Relaxed structures: Tm

Films of Tm with (001) faces were cut to different thicknesses. Each has the bulk's composition, and bare surfaces. The in-plane lattice was held at the bulk's, and all atoms relaxed.

Tm (Fm-3m), spin-polarized, relaxed in PBEsol (our DFT code):
{"group": "Fm-3m", "cell": {"a": 5.013}, "sites": [["Tm", "4a", 0, 0, 0]]}

Tm (Fm-3m), spin-polarized, relaxed in LDA+U (VASP):
{"group": "Fm-3m", "cell": {"a": 4.964}, "sites": [["Tm", "4a", 0, 0, 0]]}

Tm (Fm-3m), spin-polarized, relaxed in r2SCAN (VASP) (doubtful):
{"group": "Fm-3m", "cell": {"a": 5.173}, "sites": [["Tm", "4a", 0, 0, 0]]}

The (001) surface of Tm (Fm-3m), 7.5 Å film, spin-polarized, relaxed in PBEsol (our DFT code):
3
Lattice="3.545 0 0 0 3.545 0 0 0 18.0131" pbc="T T F"
Tm 1.772 1.772 6.494
Tm 0 0 9.007
Tm 1.772 1.772 11.519

The (001) surface of Tm (Fm-3m), 7.5 Å film, spin-polarized, relaxed in r2SCAN (our DFT code) (doubtful):
3
Lattice="3.6659 0 0 0 3.6659 0 0 0 18.0131" pbc="T T F"
Tm 1.833 1.833 6.552
Tm 0 0 9.007
Tm 1.833 1.833 11.462
